Ni3Pd2Ag3 (C2)

Ni3Pd2Ag3 was built from Pd5Ag3 (Fmmm) by replacing 60% of the Pd by Ni in an ordered pattern.

Method
We optimised the atoms and lattice with plane-wave PBEsol in VASP, keeping the symmetry. We then ran r2SCAN (VASP) and TASK (VASP) on the result. For comparison we relaxed it with the machine-learned potential MACE-MPA-0.

Computing times, on virtual CPUs of a shared Intel Xeon server
Method | k-points | One run
PBEsol (VASP) | 8×8×8 | not given
r2SCAN (VASP) | 8×8×8 | not given
TASK (VASP) | 8×8×8 | not given
MACE-MPA-0 | n/a | under 1 s on 1 CPU
PBEsol+DMFT (w2dynamics) | 8×8×8 | 22 min on 16 CPUs
One run is the wall time to compute the 8-atom cell from scratch, at fixed geometry with those k-points, plus any analysis of its bands, orbitals and charges, which differs between methods. DMFT's k-points and times are for primitive cells, which can have fewer atoms, and one run covers its bands and all the iterations of its loop.

TASK is a meta-GGA for band gaps, whose exchange depends strongly on the kinetic energy density, with LDA correlation. The density of states is a broadened average over interpolated bands, and can be 20% or more from the value at the Fermi level itself. The spins were started parallel, and another order may lie lower.

Structure
The crystal is monoclinic, C2 (No. 5), with a = 5.388 Å, b = 10.810 Å, c = 4.643 Å, β = 125.3°. Its sites are Pd 2a (0, 0.9970, 0), 2b (0, 0.6239, 1/2); Ni 2b (0, 0.3748, 1/2), 2b (0, 0.1206, 1/2), 2b (0, 0.8825, 1/2); Ag 2a (0, 0.4975, 0), 2a (0, 0.7530, 0), 2a (0, 0.2507, 0).

Stability
At 0 K, MACE-MPA-0 finds no imaginary vibration in a supercell of 64 atoms. In PBEsol it is unstable against its elements.

Properties
Property | Method and value
Formation energy (eV/atom) | PBEsol gives 0.165, MACE-MPA-0 gives 0.178
Spin moment per atom (μB) | PBEsol gives 0.21, r2SCAN gives 0.29, TASK gives 0.28
Volume per atom (Å³) | PBEsol gives 13.80, MACE-MPA-0 gives 14.73
Bulk modulus (GPa) | MACE-MPA-0 gives 122
Density of states within 0.4 eV of E_F (states/eV per atom) | PBEsol gives 1.33, r2SCAN gives 0.77, TASK gives 0.99

It has no band gap in PBEsol, and the states at the Fermi level are mainly Ni d. Dynamical mean-field theory (PBEsol+DMFT in w2dynamics; U = 8.5 eV and J = 0.93 eV on Ni d; U = 5.1 eV and J = 0.7 eV on Pd d) describes the paramagnet at 600 K. Such results depend on U and J. The paramagnet is a Fermi liquid. It has a mass enhancement of 4.4 and no large unscreened d moment.